Crystal record: Ti3Nb3CN5 (P3m1)

Ti3Nb3CN5 was derived from Ti3Cr3CN5 (P3m1; itself made from TiN by substitution) by replacing Cr by Nb.

Method
We optimised the atoms and lattice with plane-wave r2SCAN in VASP, keeping the symmetry. We then ran the hybrid HSE06 (VASP) on the result. For comparison we relaxed it with PBEsol (VASP).

Computing times, on virtual CPUs of a shared Intel Xeon server
Method | k-points | One run
r2SCAN (VASP) | 12×12×2 | not given
r2SCAN (GPAW) | 12×12×2 | 6.6 min on 8 CPUs
PBEsol (VASP) | 12×12×2 | not given
TASK (VASP) | 12×12×2 | not given
r2SCAN+rVV10 (VASP) | 12×12×2 | not given
HSE06 (VASP) | 12×12×2 | not given
One run is the wall time to compute the 12-atom cell from scratch, at fixed geometry with those k-points, plus any analysis of its bands, orbitals and charges, which differs between methods. HSE06 (VASP) takes its exact exchange from every second k-point along each axis.

A machine-learned potential finds that this structure, once disturbed, distorts and gains at least 16 meV per atom. The formation energy's elemental references include diamond-cubic C. HSE06 tends to make a metal's bands too wide and its moments too large, so a GGA is often nearer to measurement. The density of states is a broadened average over interpolated bands, and can be 20% or more from the value at the Fermi level itself.

Properties
Method | Formation energy (eV/atom) | Volume per atom (Å³) | Density of states within 0.4 eV of E_F (states/eV per atom)
r2SCAN | −1.456 | 10.24 | 0.44
HSE06 | n/a | n/a | 0.35
PBEsol | −1.452 | 10.01 | 0.44

It has no band gap in r2SCAN, and the states at the Fermi level are mainly Nb d and Ti d. It has none in HSE06 either.

Stability
At 0 K, the machine-learned potential MACE-MPA-0 finds it unstable, with imaginary vibration in a supercell of 48 atoms (down to 64i cm⁻¹).

Structure
data_Ti3Nb3CN5
_symmetry_space_group_name_H-M 'P3m1'
_symmetry_Int_Tables_number 156
_cell_length_a 3.054
_cell_length_b 3.054
_cell_length_c 15.218
_cell_angle_alpha 90
_cell_angle_beta 90
_cell_angle_gamma 120
loop_
_atom_site_label
_atom_site_fract_x
_atom_site_fract_y
_atom_site_fract_z
C1 0.3333 0.6667 0.4069
N1 0.6667 0.3333 0.0858
N2 0 0 0.2438
N3 0.6667 0.3333 0.5817
N4 0 0 0.7547
N5 0.3333 0.6667 0.928
Ti1 0 0 0.0057
Ti2 0.3333 0.6667 0.1653
Ti3 0.6667 0.3333 0.3282
Nb1 0 0 0.491
Nb2 0.3333 0.6667 0.6673
Nb3 0.6667 0.3333 0.8416